Relaxed structures: TaNbAsP

One point defect at a time was put into TaNbAsP: P vacancy (site 1 of 2); As-on-P antisite (site 1 of 2); P-on-As antisite (next to 2 Nb and 4 Ta). The perfect cell has 24 atoms. Its lattice was held, and the atoms relaxed.

TaNbAsP (P1), relaxed in r2SCAN (VASP):
24
Lattice="1.889 -3.4091 -6.4716 -4.1472 1.7045 -6.4766 6.0362 5.1136 0.0051" pbc="T T T"
Nb 3.26 1.704 -11.337
P 0.97 1.705 -10.254
As 3.752 3.409 -9.437
Nb -0.379 0 -8.885
Ta 2.305 -1.705 -8.108
Ta 2.305 1.704 -8.108
Ta 2.305 5.113 -8.108
P 0.028 -1.704 -7.012
P 0.028 1.705 -7.012
As 2.817 0 -6.202
As -3.219 1.705 -6.207
As 2.817 3.409 -6.202
Ta -1.312 0 -5.654
Ta -1.312 3.409 -5.654
Ta 4.724 1.705 -5.649
Nb 1.371 -1.705 -4.865
Nb 1.371 1.704 -4.865
P -0.919 1.705 -3.782
P 5.117 3.409 -3.777
As 1.863 0 -2.966
As 1.863 3.409 -2.966
Nb 3.768 1.705 -2.409
Nb 3.768 5.114 -2.409
P 4.175 3.409 -0.535

TaNbAsP (P1), relaxed in PBEsol (GPAW):
24
Lattice="1.8798 -3.3961 -6.4397 -4.0877 1.698 -6.4333 5.9676 5.0941 -0.0064" pbc="T T T"
Nb 3.246 1.698 -11.28
P 0.974 1.698 -10.199
As 3.73 3.396 -9.397
Nb -0.354 0 -8.836
Ta 2.3 -1.698 -8.066
Ta 2.3 1.698 -8.066
Ta 2.3 5.094 -8.066
P 0.037 -1.698 -6.977
P 0.037 1.698 -6.977
As 2.79 0 -6.17
As -3.178 1.698 -6.164
As 2.79 3.396 -6.17
Ta -1.286 0 -5.619
Ta 4.682 1.698 -5.626
Ta -1.286 3.396 -5.619
Nb 1.366 -1.698 -4.84
Nb 1.366 1.698 -4.84
P -0.906 1.698 -3.759
P 5.062 3.396 -3.765
As 1.85 0 -2.957
As 1.85 3.396 -2.957
Nb 3.734 1.698 -2.403
Nb 3.734 5.094 -2.403
P 4.124 3.396 -0.544

A neutral P vacancy (site 1 of 2) in TaNbAsP (P1), 24-atom cell, relaxed in r2SCAN (VASP):
23
Lattice="1.889 -3.4091 -6.4716 -4.1472 1.7045 -6.4766 6.0362 5.1136 0.0051" pbc="T T T"
Nb 3.214 1.698 -11.343
P 0.961 1.69 -10.271
As 3.768 3.392 -9.446
Nb -0.373 -0.001 -8.869
Ta 2.304 -1.697 -8.105
Ta 2.298 1.699 -8.12
Ta 2.311 5.112 -8.148
P 0.02 -1.75 -7.005
P 0.019 1.751 -7.006
As 2.855 0 -6.206
As -3.261 1.671 -6.216
As 2.781 3.442 -6.22
Ta -1.311 -0.002 -5.666
Ta 4.711 1.739 -5.593
Ta -1.325 3.379 -5.607
Nb 1.365 -1.701 -4.858
Nb 1.38 1.706 -4.867
P -0.923 1.7 -3.784
P 5.11 3.426 -3.766
As 1.878 0.009 -2.958
As 1.903 3.416 -2.953
Nb 3.803 1.691 -2.437
Nb 3.805 5.131 -2.422

A neutral P vacancy (site 1 of 2) in TaNbAsP (P1), 24-atom cell, relaxed in PBEsol (GPAW):
23
Lattice="1.8798 -3.3961 -6.4397 -4.0877 1.698 -6.4333 5.9676 5.0941 -0.0064" pbc="T T T"
Nb 3.2 1.693 -11.292
P 0.962 1.685 -10.213
As 3.742 3.38 -9.405
Nb -0.35 -0.002 -8.821
Ta 2.301 -1.688 -8.066
Ta 2.296 1.69 -8.078
Ta 2.291 5.092 -8.097
P 0.031 -1.736 -6.97
P 0.03 1.735 -6.973
As 2.824 0 -6.173
As -3.214 1.672 -6.171
As 2.759 3.422 -6.186
Ta -1.284 -0.002 -5.629
Ta 4.677 1.722 -5.583
Ta -1.29 3.375 -5.585
Nb 1.362 -1.692 -4.831
Nb 1.374 1.696 -4.84
P -0.911 1.696 -3.761
P 5.052 3.41 -3.758
As 1.888 3.404 -2.951
As 1.863 0.007 -2.944
Nb 3.767 1.689 -2.421
Nb 3.768 5.108 -2.41

A neutral As-on-P antisite (site 1 of 2) in TaNbAsP (P1), 24-atom cell, relaxed in r2SCAN (VASP):
24
Lattice="1.889 -3.4091 -6.4716 -4.1472 1.7045 -6.4766 6.0362 5.1136 0.0051" pbc="T T T"
Nb 3.279 1.702 -11.301
P 0.978 1.695 -10.257
As 3.755 3.413 -9.438
Nb -0.374 0.001 -8.885
Ta 2.305 -1.708 -8.105
Ta 2.305 1.704 -8.105
Ta 2.343 5.116 -8.127
P 0.02 -1.708 -7.014
P 0.021 1.709 -7.015
As 2.816 -0.001 -6.199
As -3.226 1.697 -6.208
As 2.812 3.418 -6.203
Ta -1.311 0.001 -5.654
Ta 4.699 1.732 -5.619
Ta -1.338 3.38 -5.627
Nb 1.367 -1.707 -4.87
Nb 1.37 1.708 -4.868
P -0.912 1.704 -3.78
P 5.121 3.419 -3.771
As 1.865 0.002 -2.979
As 1.87 3.403 -2.956
Nb 3.77 1.677 -2.444
Nb 3.766 5.14 -2.439
As 4.166 3.408 -0.538

A neutral As-on-P antisite (site 1 of 2) in TaNbAsP (P1), 24-atom cell, relaxed in PBEsol (GPAW):
24
Lattice="1.8798 -3.3961 -6.4397 -4.0877 1.698 -6.4333 5.9676 5.0941 -0.0064" pbc="T T T"
Nb 3.264 1.695 -11.245
P 0.983 1.687 -10.203
As 3.733 3.401 -9.398
Nb -0.349 0.001 -8.836
Ta 2.301 -1.702 -8.063
Ta 2.302 1.698 -8.064
Ta 2.338 5.097 -8.085
P 0.029 -1.702 -6.979
P 0.03 1.703 -6.98
As 2.789 -0.001 -6.167
As -3.186 1.689 -6.164
As 2.784 3.406 -6.172
Ta -1.285 0.002 -5.619
Ta 4.657 1.725 -5.595
Ta -1.311 3.367 -5.593
Nb 1.362 -1.7 -4.845
Nb 1.366 1.703 -4.844
P -0.898 1.698 -3.756
P 5.065 3.408 -3.758
As 1.853 0.002 -2.971
As 1.857 3.39 -2.947
Nb 3.736 1.671 -2.438
Nb 3.731 5.12 -2.432
As 4.114 3.395 -0.546

A neutral P-on-As antisite (next to 2 Nb and 4 Ta) in TaNbAsP (P1), 24-atom cell, relaxed in r2SCAN (VASP):
24
Lattice="1.889 -3.4091 -6.4716 -4.1472 1.7045 -6.4766 6.0362 5.1136 0.0051" pbc="T T T"
P 0.984 1.716 -10.254
As 3.763 3.404 -9.451
Nb -0.376 0.004 -8.892
Ta 2.301 -1.705 -8.108
Ta 2.312 1.739 -8.076
Ta 2.314 5.078 -8.081
P 0.022 -1.703 -7.016
P 0.02 1.7 -7.008
As 2.814 0 -6.2
As -3.22 1.705 -6.211
P 2.819 3.409 -6.203
Ta -1.344 -0.031 -5.661
Ta 4.692 1.734 -5.656
Ta -1.311 3.411 -5.65
Nb 1.368 -1.706 -4.868
Nb 1.392 1.736 -4.882
Nb 1.394 5.083 -4.886
P -0.912 1.699 -3.79
P 5.118 3.405 -3.772
As 1.855 -0.001 -2.968
As 1.861 3.416 -2.95
Nb 3.767 1.703 -2.405
Nb 3.773 5.112 -2.409
P 4.17 3.413 -0.531

A neutral P-on-As antisite (next to 2 Nb and 4 Ta) in TaNbAsP (P1), 24-atom cell, relaxed in PBEsol (GPAW):
24
Lattice="1.8798 -3.3961 -6.4397 -4.0877 1.698 -6.4333 5.9676 5.0941 -0.0064" pbc="T T T"
P 0.989 1.71 -10.199
As 3.741 3.39 -9.412
Nb -0.35 0.004 -8.843
Ta 2.297 -1.698 -8.066
Ta 2.307 1.734 -8.034
Ta 2.31 5.058 -8.04
P 0.031 -1.696 -6.982
P 0.028 1.692 -6.972
As 2.786 0 -6.168
As -3.178 1.698 -6.168
P 2.793 3.396 -6.171
Ta -1.317 -0.031 -5.626
Ta 4.651 1.727 -5.633
Ta -1.285 3.398 -5.615
Nb 1.386 1.729 -4.857
Nb 1.389 5.064 -4.862
Nb 1.363 -1.7 -4.844
P -0.899 1.692 -3.768
P 5.063 3.391 -3.758
As 1.841 -0.001 -2.96
As 1.847 3.404 -2.94
Nb 3.732 1.696 -2.399
Nb 3.739 5.092 -2.403
P 4.119 3.401 -0.54
